Relaxed structures: TaSe2

In TaSe2, one Ta atom in 8 was replaced by Ca, Cu or Ru. All runs used one cell of 24 atoms, in which the atoms and the lattice relaxed.

Ca substituting for Ta in TaSe2 (P63/mmc), 1 in 8, relaxed in r2SCAN+D3(BJ):
{"group": "P-6m2", "cell": {"a": 7.026, "c": 12.913}, "sites": [["Ca", "1a", 0, 0, 0], ["Se", "2g", 0, 0, 0.3778], ["Se", "2i", "2/3", "1/3", 0.1211], ["Se", "6n", 0.1773, 0.3546, 0.1338], ["Se", "6n", 0.5019, 0.0039, 0.3715], ["Ta", "1f", "2/3", "1/3", 0.5], ["Ta", "3j", 0.0229, 0.5115, 0], ["Ta", "3k", 0.1745, 0.349, 0.5]]}

Ca substituting for Ta in TaSe2 (P63/mmc), 1 in 8, relaxed in rVV10:
{"group": "P-6m2", "cell": {"a": 7.126, "c": 12.958}, "sites": [["Ca", "1a", 0, 0, 0], ["Se", "2g", 0, 0, 0.3756], ["Se", "2i", "2/3", "1/3", 0.1224], ["Se", "6n", 0.1768, 0.3537, 0.1359], ["Se", "6n", 0.5018, 0.0036, 0.3696], ["Ta", "1f", "2/3", "1/3", 0.5], ["Ta", "3j", 0.0241, 0.5121, 0], ["Ta", "3k", 0.1739, 0.3478, 0.5]]}

Cu substituting for Ta in TaSe2 (P63/mmc), 1 in 8, relaxed in r2SCAN+D3(BJ):
{"group": "P-6m2", "cell": {"a": 6.871, "c": 13.024}, "sites": [["Cu", "1a", 0, 0, 0], ["Se", "2g", 0, 0, 0.3771], ["Se", "2i", "2/3", "1/3", 0.1235], ["Se", "6n", 0.1684, 0.3367, 0.1295], ["Se", "6n", 0.5015, 0.0031, 0.3707], ["Ta", "1f", "2/3", "1/3", 0.5], ["Ta", "3j", 0.0177, 0.5088, 0], ["Ta", "3k", 0.174, 0.3479, 0.5]]}

Cu substituting for Ta in TaSe2 (P63/mmc), 1 in 8, relaxed in rVV10:
{"group": "P-6m2", "cell": {"a": 6.97, "c": 13.128}, "sites": [["Cu", "1a", 0, 0, 0], ["Se", "2g", 0, 0, 0.3748], ["Se", "2i", "2/3", "1/3", 0.1249], ["Se", "6n", 0.169, 0.338, 0.1313], ["Se", "6n", 0.5012, 0.0024, 0.3695], ["Ta", "1f", "2/3", "1/3", 0.5], ["Ta", "3j", 0.0168, 0.5084, 0], ["Ta", "3k", 0.1724, 0.3448, 0.5]]}

Ru substituting for Ta in TaSe2 (P63/mmc), 1 in 8, spin-polarized, relaxed in r2SCAN+D3(BJ):
{"group": "P-6m2", "cell": {"a": 6.848, "c": 12.959}, "sites": [["Ru", "1a", 0, 0, 0], ["Se", "2g", 0, 0, 0.3708], ["Se", "2i", "2/3", "1/3", 0.1291], ["Se", "6n", 0.0001, 0.5001, 0.3708], ["Se", "6n", 0.1638, 0.3276, 0.1257], ["Ta", "1f", "2/3", "1/3", 0.5], ["Ta", "3j", 0.5005, 0.0011, 0], ["Ta", "3k", 0.1665, 0.3331, 0.5]]}

Ru substituting for Ta in TaSe2 (P63/mmc), 1 in 8, spin-polarized, relaxed in rVV10:
{"group": "P-6m2", "cell": {"a": 6.949, "c": 13.026}, "sites": [["Ru", "1a", 0, 0, 0], ["Se", "2g", 0, 0, 0.3706], ["Se", "2i", "2/3", "1/3", 0.1308], ["Se", "6n", 0.1642, 0.3284, 0.1275], ["Se", "6n", 0.5002, 0.0003, 0.3692], ["Ta", "1f", "2/3", "1/3", 0.5], ["Ta", "3j", 0.5009, 0.0018, 0], ["Ta", "3k", 0.1681, 0.3362, 0.5]]}
